YCoNi4 (Cmmm)

This crystal was modelled from YNi5 (P6/mmm) by replacing 20% of the Ni by Co in an ordered pattern.

Structure relaxed by PBEsol in the program Quantum ESPRESSO. Relaxed separately: the machine-learned potential MACE-MPA-0.

Computing times, on virtual CPUs of a shared server
Method | k-points | One run
PBEsol (Quantum ESPRESSO) | 9×9×9 | 1.9 min on 16 CPUs
MACE-MPA-0 | n/a | under 1 s on 1 CPU
One run is the wall time to compute the 6-atom cell from scratch, at fixed geometry with those k-points, plus any analysis of its bands, orbitals and charges, which differs between methods.

The density of states is a broadened average over interpolated bands, and can be 20% or more from the value at the Fermi level itself. The spins were started parallel, and another order may lie lower.

The crystal is orthorhombic (Cmmm). Its primitive cell in extended XYZ format, in Å:
6
Lattice="-2.4347 -4.1244 0 4.8694 0 0 0 0 3.9042" pbc="T T T"
Co 2.435 0 1.952
Ni 2.435 -1.343 0
Ni 0 -2.781 0
Ni -1.217 -2.062 1.952
Ni 1.217 -2.062 1.952
Y 0 0 0

At 0 K, MACE-MPA-0 finds no imaginary vibration in a supercell of 48 atoms. Its PBEsol energy of mixing from YNi5 and YCo5 in the P6/mmm structure is +10 meV/atom.

Formation energy (eV/atom): PBEsol gives −0.256, MACE-MPA-0 gives −0.260
Spin moment per atom (μB): PBEsol gives 0.46
Volume per atom (Å³): PBEsol gives 13.07, MACE-MPA-0 gives 13.73
Bulk modulus (GPa): MACE-MPA-0 gives 144
Density of states within 0.4 eV of E_F (states/eV per atom): PBEsol gives 1.12

It has no band gap in PBEsol, and the states at the Fermi level are mainly Ni d and Co d.